Relaxed structures: BNbO4

One point defect at a time was put into BNbO4: B vacancy; O vacancy. The perfect cell has 36 atoms. Its lattice was held, and the atoms relaxed.

BNbO4 (I41/amd), relaxed in LDA (Quantum ESPRESSO):
{"group": "I4_1/amd", "origin": 2, "cell": {"a": 6.178, "c": 5.444}, "sites": [["B", "4b", 0, 0.25, 0.375], ["Nb", "4a", 0, 0.25, 0.875], ["O", "16h", 0, 0.0711, 0.2]]}

A neutral B vacancy in BNbO4 (I41/amd), 36-atom cell, spin-polarized, relaxed in LDA (Quantum ESPRESSO):
{"group": "I-4m2", "cell": {"a": 6.178, "c": 16.331}, "sites": [["B", "2d", 0, 0.5, 0.75], ["B", "4e", 0, 0, 0.168], ["B", "4f", 0, 0.5, 0.082], ["Nb", "2a", 0, 0, 0], ["Nb", "2c", 0, 0.5, 0.25], ["Nb", "4e", 0, 0, 0.3375], ["Nb", "4f", 0, 0.5, 0.5847], ["O", "8i", 0, 0.1781, 0.8906], ["O", "8i", 0, 0.1794, 0.226], ["O", "8i", 0, 0.1863, 0.5605], ["O", "8i", 0, 0.3198, 0.0248], ["O", "8i", 0, 0.3203, 0.6925], ["O", "8i", 0, 0.3219, 0.3595]]}

A neutral O vacancy in BNbO4 (I41/amd), 36-atom cell, relaxed in LDA (Quantum ESPRESSO):
35
Lattice="0 6.1779 0 6.1779 0 0 -3.0889 -3.0889 -8.1654" pbc="T T T"
Nb -3.089 -3.087 -8.164
B 0 0.129 -8.093
O -1.101 3.16 -7.777
O 1.101 3.16 -7.777
O -1.105 -0.032 -7.233
O 1.105 -0.032 -7.233
Nb 3.089 -0.008 -6.808
B 0 3.12 -6.821
O 3.089 -1.987 -6.38
O 3.089 1.979 -6.413
O 0 1.978 -5.892
O 0 -1.976 -5.84
Nb 0 -0.004 -5.428
B 3.089 3.074 -5.44
O 1.983 0.01 -5.031
O 4.195 0.01 -5.031
O 1.973 3.052 -4.503
O 4.204 3.052 -4.503
B 3.089 -0.011 -4.075
Nb 0 3.081 -4.083
O 0 -1.113 -3.663
O 0 1.098 -3.682
O 3.089 -1.105 -3.131
O 3.089 1.102 -3.09
B 0 0 -2.719
Nb 3.089 3.064 -2.719
O 1.11 3.061 -2.3
O 5.068 3.061 -2.3
O 1.105 0.012 -1.773
O 5.073 0.012 -1.773
Nb 3.089 0.008 -1.398
B 0 3.078 -1.36
O 3.089 4.139 -0.943
O 0 1.983 -0.4
O 0 4.194 -0.413
